Relaxed structures: GaAl4PAs4

Films of GaAl4PAs4 with (11-20) faces were cut to different thicknesses. Each has the bulk's composition, and bare surfaces. Indices refer to the conventional cell of the ordered crystal (R3m). The in-plane lattice was held at the bulk's, and all atoms relaxed.

GaAl4PAs4 (R3m), relaxed in PBEsol+D3(BJ)-ATM (our DFT code):
{"group": "R3m", "cell": {"a": 3.95, "c": 48.352}, "sites": [["Al", "3a", 0, 0, 0.0014], ["Al", "3a", 0, 0, 0.2001], ["Al", "3a", 0, 0, 0.3984], ["Al", "3a", 0, 0, 0.7993], ["As", "3a", 0, 0, 0.2504], ["As", "3a", 0, 0, 0.4488], ["As", "3a", 0, 0, 0.651], ["As", "3a", 0, 0, 0.8497], ["Ga", "3a", 0, 0, 0.6008], ["P", "3a", 0, 0, 0.0501]]}

The (11-20) surface of GaAl4PAs4 (R3m), 4.0 Å film, relaxed in PBE (VASP):
20
Lattice="16.5845 0.0003 0 -0.9762 6.8998 0 0 0 15.0107" pbc="T T F"
As 10.893 0.236 6.241
As 4.07 1.525 6.226
As 6.998 4.315 6.232
As 0.133 5.662 6.239
P 13.808 2.959 6.443
Al 6.199 2.22 7.248
Al 9.115 5.04 7.244
Ga 2.295 6.315 7.227
Al 13.02 0.909 7.259
Al 15.9 3.595 7.282
Al 16.388 0.146 7.729
Al 9.603 1.59 7.767
Ga 2.783 2.865 7.784
Al 12.532 4.359 7.752
Al 5.711 5.67 7.763
P 13.32 6.409 8.568
As 7.486 0.865 8.779
As 0.621 2.212 8.772
As 10.405 3.685 8.77
As 3.582 4.975 8.785

The (11-20) surface of GaAl4PAs4 (R3m), 4.0 Å film, relaxed in PBEsol+D3(BJ)-ATM (our DFT code):
20
Lattice="16.2806 -0.0002 0 -0.9585 6.7748 0 0 0 15.0107" pbc="T T F"
As 10.695 0.221 6.227
As 3.993 1.487 6.236
As 6.876 4.22 6.221
As 0.14 5.572 6.23
P 13.558 2.911 6.408
Ga 2.248 6.2 7.241
Al 12.775 0.899 7.272
Al 6.08 2.178 7.274
Al 15.612 3.546 7.29
Al 8.943 4.948 7.264
Al 16.092 0.158 7.721
Al 9.423 1.56 7.747
Al 12.296 4.286 7.738
Al 5.601 5.565 7.737
Ga 2.727 2.812 7.769
P 13.078 6.298 8.603
As 7.355 0.833 8.79
As 0.62 2.184 8.781
As 10.216 3.608 8.784
As 3.514 4.874 8.775

The (11-20) surface of GaAl4PAs4 (R3m), 6.0 Å film, relaxed in PBE (VASP):
30
Lattice="16.5845 0.0003 0 -0.9762 6.8998 0 0 0 17.0214" pbc="T T F"
As 3.884 1.745 6.226
As 6.826 4.517 6.246
As 10.773 0.385 6.254
As -0.085 5.863 6.254
P 13.665 3.077 6.411
Ga 2.255 6.354 6.849
Al 13.069 0.87 6.949
Al 6.203 2.233 6.872
Al 15.887 3.586 6.912
Al 9.138 5.011 6.882
As 7.479 0.886 8.511
Al 9.976 1.195 8.511
As 0.61 2.229 8.511
Ga 3.115 2.558 8.511
As 10.415 3.662 8.511
Al 12.898 3.99 8.511
As 3.558 5.028 8.511
Al 6.053 5.317 8.511
P 13.292 6.405 8.511
Al -0.89 6.675 8.511
Al 13.069 0.87 10.072
Al 6.203 2.233 10.149
Al 15.887 3.586 10.109
Al 9.138 5.011 10.14
Ga 2.255 6.354 10.172
P 13.665 3.077 10.61
As 10.773 0.385 10.767
As 3.884 1.745 10.795
As 6.826 4.517 10.776
As -0.085 5.863 10.767

The (11-20) surface of GaAl4PAs4 (R3m), 6.0 Å film, relaxed in PBEsol+D3(BJ)-ATM (our DFT code):
30
Lattice="16.2806 -0.0002 0 -0.9585 6.7748 0 0 0 17.0214" pbc="T T F"
As 10.561 0.387 6.269
As 3.792 1.713 6.257
As 6.682 4.443 6.261
As -0.074 5.773 6.27
P 13.408 3.038 6.411
Al 6.083 2.187 6.891
Al 15.613 3.523 6.925
Al 8.966 4.916 6.898
Ga 2.218 6.236 6.884
Al 12.83 0.851 6.958
As 7.343 0.864 8.511
Al 9.8 1.161 8.511
As 0.615 2.187 8.511
Ga 3.066 2.499 8.511
As 10.224 3.591 8.511
Al 12.671 3.908 8.511
As 3.49 4.927 8.511
Al 5.947 5.209 8.511
P 13.058 6.286 8.511
Al -0.849 6.546 8.511
Al 12.83 0.851 10.064
Al 6.083 2.187 10.13
Al 15.613 3.523 10.097
Al 8.966 4.916 10.124
Ga 2.218 6.236 10.137
P 13.408 3.038 10.611
As 10.561 0.387 10.753
As 3.792 1.713 10.765
As 6.682 4.443 10.76
As -0.074 5.773 10.751

The (11-20) surface of GaAl4PAs4 (R3m), 8.0 Å film, relaxed in PBE (VASP):
40
Lattice="16.5845 0.0003 0 -0.9762 6.8998 0 0 0 19.0321" pbc="T T F"
As 10.779 0.386 6.225
As 3.864 1.748 6.197
As 6.843 4.511 6.207
As -0.082 5.857 6.213
P 13.655 3.081 6.448
Ga 2.214 6.396 6.934
Al 6.14 2.288 6.968
Al 15.848 3.639 7.025
Al 9.102 5.065 6.989
Al 13.014 0.91 7.086
Al 9.886 1.278 8.362
Ga 3.024 2.634 8.382
Al 12.842 4.057 8.447
Al 5.983 5.399 8.358
Al -0.938 6.751 8.372
As 3.518 5.073 8.544
As 7.421 0.94 8.558
As 0.553 2.277 8.579
As 10.373 3.713 8.579
P 13.266 6.448 8.569
As 10.861 0.263 10.453
As 4.006 1.623 10.488
P 13.754 2.998 10.463
As 6.932 4.39 10.474
As 0.065 5.727 10.454
Al 13.33 0.607 10.585
Al 6.471 1.949 10.674
Al -0.45 3.301 10.66
Al 9.398 4.728 10.67
Ga 2.536 6.084 10.65
Al 12.526 4.36 11.946
Al 16.336 0.189 12.007
Al 9.591 1.615 12.043
Ga 2.702 2.946 12.098
Al 5.652 5.737 12.064
P 13.166 6.53 12.584
As 7.331 1.061 12.825
As 0.406 2.407 12.819
As 10.291 3.836 12.807
As 3.376 5.198 12.835

The (11-20) surface of GaAl4PAs4 (R3m), 8.0 Å film, relaxed in PBEsol+D3(BJ)-ATM (our DFT code):
40
Lattice="16.2806 -0.0002 0 -0.9585 6.7748 0 0 0 19.0321" pbc="T T F"
As 10.569 0.382 6.247
As 3.774 1.717 6.248
As 6.707 4.429 6.231
As -0.064 5.76 6.238
P 13.403 3.036 6.452
Al 6.014 2.249 7.025
Al 8.927 4.975 7.038
Ga 2.171 6.286 7.002
Al 12.766 0.898 7.122
Al 15.57 3.58 7.07
Al 9.706 1.247 8.366
Ga 2.972 2.582 8.402
Al 12.612 3.977 8.449
Al 5.874 5.294 8.361
Al -0.904 6.625 8.374
As 7.283 0.917 8.589
As 0.556 2.234 8.609
As 10.185 3.64 8.607
As 3.451 4.975 8.571
P 13.03 6.33 8.592
As 10.664 0.253 10.425
P 13.509 2.942 10.44
As 6.804 4.305 10.443
As 0.077 5.622 10.423
As 3.93 1.588 10.461
Al 13.091 0.59 10.583
Ga 2.493 5.97 10.63
Al 6.353 1.906 10.671
Al -0.424 3.238 10.658
Al 9.227 4.635 10.666
Al 12.287 4.285 11.91
Al 16.049 0.193 11.962
Al 9.406 1.587 11.994
Ga 2.65 2.899 12.03
Al 5.534 5.636 12.007
P 12.924 6.424 12.58
As 7.186 1.042 12.801
As 0.415 2.373 12.794
As 10.09 3.769 12.786
As 3.295 5.104 12.784

The (11-20) surface of GaAl4PAs4 (R3m), 8.0 Å film, relaxed in r2SCAN (our DFT code):
40
Lattice="16.4233 -0.0006 0 -0.967 6.8354 0 0 0 19.0321" pbc="T T F"
As 10.671 0.373 6.271
As 3.82 1.722 6.257
As 6.771 4.459 6.255
As -0.06 5.808 6.261
P 13.533 3.052 6.468
Al 6.081 2.253 6.974
Al 15.715 3.602 7.017
Al 9.016 5.003 6.984
Ga 2.198 6.337 6.968
Al 12.896 0.893 7.07
Al 9.782 1.269 8.379
Ga 2.986 2.615 8.402
Al 12.707 4.021 8.448
Al 5.912 5.354 8.375
Al -0.923 6.702 8.387
As 7.341 0.933 8.561
As 0.55 2.269 8.579
As 10.264 3.68 8.576
As 3.473 5.025 8.553
P 13.135 6.394 8.572
As 10.747 0.262 10.456
As 3.956 1.607 10.48
P 13.619 2.977 10.46
As 6.857 4.351 10.471
As 0.067 5.687 10.453
Al 13.191 0.604 10.584
Al -0.44 3.284 10.645
Ga 2.503 6.033 10.63
Al 6.396 1.936 10.657
Al 9.299 4.687 10.653
Al 16.199 0.185 12.015
Al 9.499 1.585 12.049
Al 12.412 4.31 11.962
Ga 2.681 2.919 12.064
Al 5.598 5.671 12.058
P 13.049 6.469 12.564
As 7.254 1.042 12.777
As 0.424 2.39 12.771
As 10.188 3.791 12.761
As 3.336 5.14 12.775
